Monoclinic K3Sb2 from first principles

The starting structure is a calculated one, made by putting other elements into a structure from the Materials Project or the Crystallography Open Database and relaxing it with the learned potential PET-OMat.

How was it computed?
r2SCAN: meta-GGA DFT (our DFT code), gave the structure
HSE06: hybrid DFT (our DFT code), at the r2SCAN geometry
PBEsol: plane-wave DFT (our DFT code), relaxed for itself
PET-OMAD-S: machine-learned potential, relaxed for itself

Computing times, on virtual CPUs of a shared AMD EPYC server
Method | k-points | One run
r2SCAN (our DFT code) | 5×5×4 | 92 s on 1 CPU
r2SCAN (VASP) | 5×5×4 | not given
PBEsol (our DFT code) | 5×5×4 | 62 s on 1 CPU
r2SCAN+rVV10 (our DFT code) | 5×5×4 | 41 s on 2 CPUs
HSE06 (our DFT code) | 5×5×4 | 60 s on 8 CPUs
sX-LDA (VASP) | 3×3×2 | not given
PET-OMAD-S | n/a | under 1 s on 1 CPU
One run is the wall time to compute the 10-atom cell from scratch, at fixed geometry with those k-points, plus any analysis of its bands, orbitals and charges, which differs between methods.

HSE06 tends to make a metal's bands too wide and its moments too large, so a GGA is often nearer to measurement. The density of states is a broadened average over interpolated bands, and can be 20% or more from the value at the Fermi level itself.

What does the calculation predict?
Formation energy (eV/atom): r2SCAN gives −0.547, PBEsol gives −0.389, PET-OMAD-S gives −0.401
Volume per atom (Å³): r2SCAN gives 39.33, PBEsol gives 37.91, PET-OMAD-S gives 37.57
Bulk modulus (GPa): PBEsol gives 16, PET-OMAD-S gives 15
Density of states at E_F (states/eV per atom): r2SCAN gives 0.78, HSE06 gives 0.66, PBEsol gives 0.76
Shear modulus (GPa): PBEsol gives 7, PET-OMAD-S gives 7
Debye temperature from elasticity (K): PBEsol gives 150, PET-OMAD-S gives 148

It has no band gap in r2SCAN, and the states at the Fermi level are mainly Sb p. It has none in HSE06 either.

What is known of its stability?
At 0 K, PBEsol finds no imaginary vibration at the zone centre.

Where are the atoms?
data_K3Sb2
_symmetry_space_group_name_H-M 'C2/c'
_symmetry_Int_Tables_number 15
_cell_length_a 9.259
_cell_length_b 9.535
_cell_length_c 9.261
_cell_angle_alpha 90
_cell_angle_beta 105.85
_cell_angle_gamma 90
loop_
_atom_site_label
_atom_site_fract_x
_atom_site_fract_y
_atom_site_fract_z
K1 0 0.1588 0.75
K2 0.29 0.0485 0.5151
Sb1 0.0974 0.2182 0.1581